Relaxed structures: Nb2Re2S7Te

A uniaxial stress strained Nb2Re2S7Te along [010]. Positive strain is tensile. Indices refer to the conventional cell of the ordered crystal (Pm). The atoms and the rest of the lattice relaxed, so that the only stress is the imposed one.

Nb2Re2S7Te (Pm), relaxed in HSE06+D3 (VASP):
{"group": "Pm", "cell": {"a": 5.526, "b": 3.204, "c": 12.888, "beta": 90.23}, "sites": [["Nb", "1a", 0.6596, 0, 0.263], ["Nb", "1b", 0.8356, 0.5, 0.7437], ["Re", "1a", 0.337, 0, 0.7436], ["Re", "1b", 0.1669, 0.5, 0.2608], ["S", "1a", 0.322, 0, 0.3811], ["S", "1a", 0.3256, 0, 0.1435], ["S", "1a", 0.6586, 0, 0.6217], ["S", "1a", 0.6602, 0, 0.8654], ["S", "1b", 0.1748, 0.5, 0.6253], ["S", "1b", 0.1778, 0.5, 0.862], ["S", "1b", 0.8419, 0.5, 0.3811], ["Te", "1b", 0.8398, 0.5, 0.1086]]}

Nb2Re2S7Te (Pm), +0.5% uniaxial strain along [010], relaxed in HSE06+D3 (VASP):
{"group": "Pm", "cell": {"a": 5.521, "b": 3.219, "c": 12.883, "beta": 90.22}, "sites": [["Nb", "1a", 0.6595, 0, 0.2631], ["Nb", "1b", 0.8357, 0.5, 0.7436], ["Re", "1a", 0.3373, 0, 0.7436], ["Re", "1b", 0.1668, 0.5, 0.2609], ["S", "1a", 0.3214, 0, 0.3811], ["S", "1a", 0.3251, 0, 0.1438], ["S", "1a", 0.6592, 0, 0.6218], ["S", "1a", 0.6607, 0, 0.8652], ["S", "1b", 0.1754, 0.5, 0.6254], ["S", "1b", 0.1783, 0.5, 0.8618], ["S", "1b", 0.8413, 0.5, 0.3811], ["Te", "1b", 0.8393, 0.5, 0.1088]]}

Nb2Re2S7Te (Pm), +0.5% uniaxial strain along [010], relaxed in rVV10 (our DFT code):
{"group": "Pm", "cell": {"a": 5.659, "b": 3.304, "c": 12.834, "beta": 90.08}, "sites": [["Nb", "1a", 0.66, 0, 0.2642], ["Nb", "1b", 0.8351, 0.5, 0.7429], ["Re", "1a", 0.3374, 0, 0.7427], ["Re", "1b", 0.1671, 0.5, 0.2619], ["S", "1a", 0.3211, 0, 0.385], ["S", "1a", 0.3262, 0, 0.1421], ["S", "1a", 0.6599, 0, 0.8669], ["S", "1a", 0.6602, 0, 0.6185], ["S", "1b", 0.1758, 0.5, 0.6218], ["S", "1b", 0.1777, 0.5, 0.8639], ["S", "1b", 0.8407, 0.5, 0.3843], ["Te", "1b", 0.8388, 0.5, 0.1058]]}

Nb2Re2S7Te (Pm), +0.5% uniaxial strain along [010], relaxed in r2SCAN+D3(BJ) (our DFT code):
{"group": "Pm", "cell": {"a": 5.581, "b": 3.252, "c": 12.76, "beta": 90.15}, "sites": [["Nb", "1a", 0.6597, 0, 0.2639], ["Nb", "1b", 0.8353, 0.5, 0.743], ["Re", "1a", 0.3373, 0, 0.7428], ["Re", "1b", 0.1672, 0.5, 0.2616], ["S", "1a", 0.321, 0, 0.3836], ["S", "1a", 0.3254, 0, 0.1429], ["S", "1a", 0.6592, 0, 0.6196], ["S", "1a", 0.6596, 0, 0.8661], ["S", "1b", 0.1759, 0.5, 0.6231], ["S", "1b", 0.1784, 0.5, 0.8628], ["S", "1b", 0.8417, 0.5, 0.3831], ["Te", "1b", 0.8393, 0.5, 0.1075]]}

Nb2Re2S7Te (Pm), +1% uniaxial strain along [010], relaxed in HSE06+D3 (VASP):
{"group": "Pm", "cell": {"a": 5.515, "b": 3.235, "c": 12.872, "beta": 90.21}, "sites": [["Nb", "1a", 0.6594, 0, 0.2631], ["Nb", "1b", 0.8359, 0.5, 0.7436], ["Re", "1a", 0.3375, 0, 0.7436], ["Re", "1b", 0.1666, 0.5, 0.2609], ["S", "1a", 0.3207, 0, 0.381], ["S", "1a", 0.3246, 0, 0.1439], ["S", "1a", 0.6598, 0, 0.6218], ["S", "1a", 0.6611, 0, 0.8652], ["S", "1b", 0.1761, 0.5, 0.6254], ["S", "1b", 0.1788, 0.5, 0.8617], ["S", "1b", 0.8407, 0.5, 0.381], ["Te", "1b", 0.8388, 0.5, 0.1088]]}

Nb2Re2S7Te (Pm), +1% uniaxial strain along [010], relaxed in rVV10 (our DFT code):
{"group": "Pm", "cell": {"a": 5.652, "b": 3.32, "c": 12.821, "beta": 90.05}, "sites": [["Nb", "1a", 0.6602, 0, 0.2641], ["Nb", "1b", 0.835, 0.5, 0.7429], ["Re", "1a", 0.3374, 0, 0.7427], ["Re", "1b", 0.1671, 0.5, 0.2619], ["S", "1a", 0.3206, 0, 0.3849], ["S", "1a", 0.326, 0, 0.1422], ["S", "1a", 0.6601, 0, 0.8669], ["S", "1a", 0.6607, 0, 0.6186], ["S", "1b", 0.1762, 0.5, 0.6219], ["S", "1b", 0.1779, 0.5, 0.8638], ["S", "1b", 0.8402, 0.5, 0.3842], ["Te", "1b", 0.8386, 0.5, 0.1058]]}

Nb2Re2S7Te (Pm), +1% uniaxial strain along [010], relaxed in r2SCAN+D3(BJ) (our DFT code):
{"group": "Pm", "cell": {"a": 5.574, "b": 3.268, "c": 12.75, "beta": 90.13}, "sites": [["Nb", "1a", 0.6597, 0, 0.2638], ["Nb", "1b", 0.8354, 0.5, 0.743], ["Re", "1a", 0.3375, 0, 0.7428], ["Re", "1b", 0.1671, 0.5, 0.2616], ["S", "1a", 0.3204, 0, 0.3835], ["S", "1a", 0.325, 0, 0.1431], ["S", "1a", 0.6597, 0, 0.6197], ["S", "1a", 0.66, 0, 0.866], ["S", "1b", 0.1764, 0.5, 0.6232], ["S", "1b", 0.1787, 0.5, 0.8627], ["S", "1b", 0.8412, 0.5, 0.383], ["Te", "1b", 0.8389, 0.5, 0.1076]]}

Nb2Re2S7Te (Pm), +1.5% uniaxial strain along [010], relaxed in HSE06+D3 (VASP):
{"group": "Pm", "cell": {"a": 5.508, "b": 3.251, "c": 12.849, "beta": 90.18}, "sites": [["Nb", "1a", 0.6594, 0, 0.2631], ["Nb", "1b", 0.836, 0.5, 0.7436], ["Re", "1a", 0.3377, 0, 0.7435], ["Re", "1b", 0.1664, 0.5, 0.2609], ["S", "1a", 0.32, 0, 0.3811], ["S", "1a", 0.3242, 0, 0.1439], ["S", "1a", 0.6604, 0, 0.6218], ["S", "1a", 0.6615, 0, 0.8652], ["S", "1b", 0.1767, 0.5, 0.6253], ["S", "1b", 0.1792, 0.5, 0.8618], ["S", "1b", 0.8401, 0.5, 0.3811], ["Te", "1b", 0.8385, 0.5, 0.1088]]}

Nb2Re2S7Te (Pm), +1.5% uniaxial strain along [010], relaxed in rVV10 (our DFT code):
{"group": "Pm", "cell": {"a": 5.645, "b": 3.336, "c": 12.811, "beta": 90.04}, "sites": [["Nb", "1a", 0.6598, 0, 0.2642], ["Nb", "1b", 0.8354, 0.5, 0.7429], ["Re", "1a", 0.3379, 0, 0.7427], ["Re", "1b", 0.1667, 0.5, 0.2619], ["S", "1a", 0.3196, 0, 0.3849], ["S", "1a", 0.3253, 0, 0.1424], ["S", "1a", 0.6608, 0, 0.8668], ["S", "1a", 0.6615, 0, 0.6186], ["S", "1b", 0.1771, 0.5, 0.6219], ["S", "1b", 0.1786, 0.5, 0.8637], ["S", "1b", 0.8394, 0.5, 0.3841], ["Te", "1b", 0.8379, 0.5, 0.1059]]}

Nb2Re2S7Te (Pm), +1.5% uniaxial strain along [010], relaxed in r2SCAN+D3(BJ) (our DFT code):
{"group": "Pm", "cell": {"a": 5.568, "b": 3.285, "c": 12.741, "beta": 90.12}, "sites": [["Nb", "1a", 0.6595, 0, 0.2638], ["Nb", "1b", 0.8356, 0.5, 0.743], ["Re", "1a", 0.3378, 0, 0.7428], ["Re", "1b", 0.1668, 0.5, 0.2616], ["S", "1a", 0.3196, 0, 0.3834], ["S", "1a", 0.3244, 0, 0.1432], ["S", "1a", 0.6604, 0, 0.6198], ["S", "1a", 0.6606, 0, 0.8659], ["S", "1b", 0.1771, 0.5, 0.6232], ["S", "1b", 0.1793, 0.5, 0.8627], ["S", "1b", 0.8405, 0.5, 0.3829], ["Te", "1b", 0.8383, 0.5, 0.1076]]}

Nb2Re2S7Te (Pm), +1.5% uniaxial strain along [010], other dimensions held, relaxed in HSE06+D3 (VASP):
{"group": "Pm", "cell": {"a": 5.527, "b": 3.251, "c": 12.882, "beta": 90.22}, "sites": [["Nb", "1a", 0.6588, 0, 0.2631], ["Nb", "1b", 0.8362, 0.5, 0.7435], ["Re", "1a", 0.3378, 0, 0.7435], ["Re", "1b", 0.1665, 0.5, 0.2609], ["S", "1a", 0.3201, 0, 0.3807], ["S", "1a", 0.3241, 0, 0.1443], ["S", "1a", 0.6601, 0, 0.6222], ["S", "1a", 0.6616, 0, 0.8647], ["S", "1b", 0.1766, 0.5, 0.6257], ["S", "1b", 0.1793, 0.5, 0.8613], ["S", "1b", 0.8405, 0.5, 0.3806], ["Te", "1b", 0.8383, 0.5, 0.1095]]}

Nb2Re2S7Te (Pm), +1.5% uniaxial strain along [010], other dimensions held, relaxed in rVV10 (our DFT code):
{"group": "Pm", "cell": {"a": 5.666, "b": 3.336, "c": 12.845, "beta": 90.09}, "sites": [["Nb", "1a", 0.6597, 0, 0.2642], ["Nb", "1b", 0.8353, 0.5, 0.7428], ["Re", "1a", 0.3377, 0, 0.7427], ["Re", "1b", 0.167, 0.5, 0.2619], ["S", "1a", 0.3202, 0, 0.3845], ["S", "1a", 0.3254, 0, 0.1428], ["S", "1a", 0.6607, 0, 0.8663], ["S", "1a", 0.6608, 0, 0.619], ["S", "1b", 0.1766, 0.5, 0.6223], ["S", "1b", 0.1785, 0.5, 0.8633], ["S", "1b", 0.8401, 0.5, 0.3836], ["Te", "1b", 0.838, 0.5, 0.1065]]}

Nb2Re2S7Te (Pm), +1.5% uniaxial strain along [010], other dimensions held, relaxed in r2SCAN+D3(BJ) (our DFT code):
{"group": "Pm", "cell": {"a": 5.588, "b": 3.285, "c": 12.766, "beta": 90.14}, "sites": [["Nb", "1a", 0.6593, 0, 0.2639], ["Nb", "1b", 0.8357, 0.5, 0.7429], ["Re", "1a", 0.3378, 0, 0.7428], ["Re", "1b", 0.1669, 0.5, 0.2617], ["S", "1a", 0.3198, 0, 0.3831], ["S", "1a", 0.3245, 0, 0.1436], ["S", "1a", 0.6601, 0, 0.6201], ["S", "1a", 0.6605, 0, 0.8655], ["S", "1b", 0.1769, 0.5, 0.6235], ["S", "1b", 0.1792, 0.5, 0.8622], ["S", "1b", 0.8409, 0.5, 0.3825], ["Te", "1b", 0.8385, 0.5, 0.1082]]}
